Relaxed structures from a DFT study of N on O's site in La2O3 (P-3m1)

They can include metastable forms and reference structures, such as a clean host or a free molecule. Learned potentials proposed many of the starting structures, and made any amorphous part.

A periodic cell (La24NO35, charge +1), relaxed in DD-RSH-CAM:
60
Lattice="7.8705 0 -6.1266 -3.9353 6.8161 -6.1266 3.9353 6.8161 6.1266" pbc="T T T"
O 5.891 5.694 -8.371
O 1.962 5.702 -8.253
O 3.861 9.118 -8.286
La 3.932 4.61 -7.671
La 1.902 7.971 -7.67
La 5.846 7.968 -7.664
O 6.057 3.462 -6.16
O -0.042 6.883 -6.156
O 5.902 10.016 -6.177
O 4.013 6.806 -6.146
La 1.96 5.675 -4.68
La 3.844 2.249 -4.617
La 7.826 2.382 -4.551
La -1.989 5.682 -4.634
La 5.958 5.672 -4.605
La 3.992 9.041 -4.625
La 7.872 9.043 -4.571
La -0.062 9.074 -4.648
La 5.916 12.515 -4.631
O -0.031 4.553 -4.056
O -2.066 7.966 -4.059
O 1.965 7.967 -4.07
O 5.848 1.169 -3.981
O 3.947 4.525 -4.043
O 3.941 11.324 -4.014
O 7.86 11.329 -3.969
O 5.938 7.91 -3.932
O 8.04 4.649 -3.744
O 1.978 5.683 -2.275
O -0.016 8.974 -2.271
O 0.024 2.339 -2.25
O 3.871 2.266 -2.211
O 5.884 5.641 -2.211
O 3.939 9.061 -2.215
O 2.026 12.436 -2.193
O 7.844 9.149 -2.133
La 1.926 1.092 -1.554
La 3.929 4.532 -1.615
La 0.001 4.587 -1.609
La 1.977 7.934 -1.631
La 3.979 11.316 -1.57
La 5.913 7.92 -1.507
La 9.867 8.198 -1.472
La 0.159 11.185 -1.484
La 7.75 4.526 -1.381
O 10.489 6.057 -0.832
O 5.895 3.514 -0.112
N 11.678 6.725 -0.118
O 1.904 10.109 -0.06
O 1.935 3.51 -0.008
O 0.041 6.732 0.002
O 3.865 6.789 -0.028
O 7.661 6.792 -0.026
O 5.852 10.175 0.011
La 1.986 5.688 1.275
La 5.871 5.652 1.536
La 3.913 9.07 1.49
O 5.854 7.916 2.178
O 3.832 4.563 2.255
O 1.96 7.848 2.279

A periodic cell (La24NO35, net moment 1 μB), relaxed in DD-RSH-CAM:
60
Lattice="7.8705 0 -6.1266 -3.9353 6.8161 -6.1266 3.9353 6.8161 6.1266" pbc="T T T"
O 1.959 5.677 -8.289
O 5.916 5.671 -8.288
O 3.943 9.1 -8.289
La 3.934 4.551 -7.648
La 5.905 7.945 -7.648
La 1.98 7.953 -7.647
O 1.967 3.409 -6.129
O 5.904 3.413 -6.123
N -3.931 6.815 -6.127
O 0.011 6.819 -6.121
O 3.938 6.816 -6.125
O 1.974 10.22 -6.128
O 5.906 10.216 -6.127
La 3.952 2.273 -4.609
La 7.877 2.302 -4.596
La -1.937 5.663 -4.595
La 1.978 5.676 -4.608
La 5.906 5.686 -4.607
La 0.001 9.075 -4.609
La 3.932 9.082 -4.608
La 7.866 9.096 -4.609
La 5.88 12.482 -4.595
O 0.016 4.534 -3.953
O 3.945 4.544 -3.956
O 7.877 4.559 -3.953
O 1.971 7.945 -3.955
O 5.904 7.954 -3.956
O 3.926 11.353 -3.955
O 5.918 1.131 -3.945
O -1.971 7.944 -3.944
O 7.873 11.37 -3.945
O 0.005 2.261 -2.183
O 3.954 2.278 -2.175
O 1.976 5.676 -2.173
O 5.908 5.684 -2.172
O 9.851 5.687 -2.183
O 0.003 9.072 -2.175
O 3.934 9.087 -2.174
O 7.862 9.098 -2.174
O 1.962 12.5 -2.184
La 1.999 1.15 -1.533
La 0.013 4.535 -1.519
La 3.945 4.547 -1.521
La 7.878 4.554 -1.519
La 1.973 7.943 -1.52
La 5.899 7.955 -1.521
La 9.816 7.969 -1.533
La 0.003 11.329 -1.533
La 3.929 11.356 -1.519
O 1.973 3.412 -0.006
O 0.006 6.816 0
O 3.938 6.817 -0.004
O 7.868 6.816 -0.003
O 1.977 10.217 -0.004
La 1.975 5.688 1.52
La 5.9 5.679 1.52
La 3.944 9.081 1.519
O 3.936 4.531 2.159
O 1.962 7.96 2.161
O 5.92 7.954 2.16

A periodic cell (La24NO35, charge -1), relaxed in DD-RSH-CAM:
60
Lattice="7.8705 0 -6.1266 -3.9353 6.8161 -6.1266 3.9353 6.8161 6.1266" pbc="T T T"
O 1.988 5.681 -8.28
O 5.898 5.694 -8.277
O 3.932 9.072 -8.28
La 3.949 4.529 -7.639
La 1.953 7.951 -7.635
La 5.92 7.97 -7.638
O 5.895 3.421 -6.123
N -3.933 6.816 -6.122
O 0.024 6.826 -6.123
O 3.94 6.817 -6.097
O 1.976 10.216 -6.129
O 5.903 10.2 -6.134
La 7.87 2.216 -4.617
La 3.925 2.266 -4.588
La -2.009 5.714 -4.615
La 1.965 5.693 -4.613
La 5.901 5.665 -4.609
La 0.01 9.1 -4.59
La 3.952 9.082 -4.609
La 7.886 9.077 -4.589
La 5.96 12.518 -4.615
O 3.927 4.543 -3.954
O 7.861 4.541 -3.965
O 0.011 4.559 -3.963
O 5.916 7.939 -3.953
O 1.978 7.961 -3.953
O 3.949 11.345 -3.967
O 5.871 1.147 -3.917
O -1.934 7.976 -3.917
O 7.882 11.322 -3.917
O -0.003 2.308 -2.211
O 3.932 2.283 -2.164
O 1.965 5.69 -2.177
O 5.901 5.667 -2.174
O 9.814 5.658 -2.207
O 0.021 9.09 -2.165
O 3.952 9.089 -2.178
O 7.866 9.075 -2.161
O 2.006 12.485 -2.208
La 1.926 1.119 -1.509
La 3.924 4.542 -1.52
La 7.872 4.525 -1.542
La -0.007 4.555 -1.537
La 5.912 7.938 -1.52
La 9.883 7.923 -1.514
La 1.98 7.964 -1.519
La 0.008 11.408 -1.512
La 3.957 11.362 -1.538
O 1.975 3.428 -0.005
O 0.01 6.817 0
O 3.934 6.819 -0.033
O 7.852 6.815 0.003
O 1.986 10.207 -0.002
O 5.899 10.226 -0.005
La 1.96 5.666 1.513
La 5.926 5.675 1.511
La 3.931 9.109 1.507
O 3.944 4.558 2.149
O 1.981 7.94 2.152
O 5.889 7.948 2.151
